Trigonal Au6In5Bi from first principles

This crystal was modelled from AuSn (P63/mmc) by replacing Sn by Bi, then replacing 83.3% of the Bi by In in an ordered pattern.

How was it computed?
Our DFT code relaxed the cell in r2SCAN, with our DFT code's soft PAW datasets, plane waves to 500 eV, Gaussian smearing of 0.1 eV. A copy was also relaxed with PBEsol (our DFT code), the machine-learned potential PET-OMat-S and the hybrid HSEsol (our DFT code).

Computing times, on virtual CPUs of a shared AMD EPYC server
Method | k-points | One run
r2SCAN (our DFT code) | 5×5×5 | 98 s on 1 CPU
r2SCAN (VASP) | 5×5×5 | not given
PBEsol (our DFT code) | 5×5×5 | 74 s on 1 CPU
TM (VASP) | 5×5×5 | not given
r2SCAN+SOC (our DFT code) | 5×5×5 | 2.7 min on 2 CPUs
HSE06 (our DFT code) | 5×5×5 | 92 s on 8 CPUs
HSEsol (our DFT code) | 5×5×5 | 87 s on 8 CPUs
PET-OMat-S | n/a | under 1 s on 1 CPU
One run is the wall time to compute the 12-atom cell from scratch, at fixed geometry with those k-points, plus any analysis of its bands, orbitals and charges, which differs between methods.

HSEsol tends to make a metal's bands too wide and its moments too large, so a GGA is often nearer to measurement. HSEsol is HSE06's screened hybrid on PBEsol in place of PBE. The density of states is a broadened average over interpolated bands, and can be 20% or more from the value at the Fermi level itself.

What does the calculation predict?
Method | Formation energy (eV/atom) | Volume per atom (Å³) | Density of states within 0.4 eV of E_F (states/eV per atom)
r2SCAN | −0.242 | 22.91 | 0.35
PBEsol | −0.203 | 22.42 | 0.37
PET-OMat-S | −0.211 | 23.90 | n/a
HSEsol | n/a | 22.19 | 0.30

It has no band gap in r2SCAN. It has none in HSE06 or HSEsol either.

What is known of its stability?
At 0 K, PBEsol finds no imaginary vibration at the zone centre, though PET-OMat-S finds almost no stiffness against one strain.

Where are the atoms?
The crystal is trigonal, R32 (No. 155, hexagonal axes), with a = 7.545 Å, c = 16.732 Å. Its sites are Bi 3a (0, 0, 0); In 6c (0, 0, 0.3368), 9e (0, 0.3364, 1/2); Au 18f (0.6549, 0.0055, 0.0840).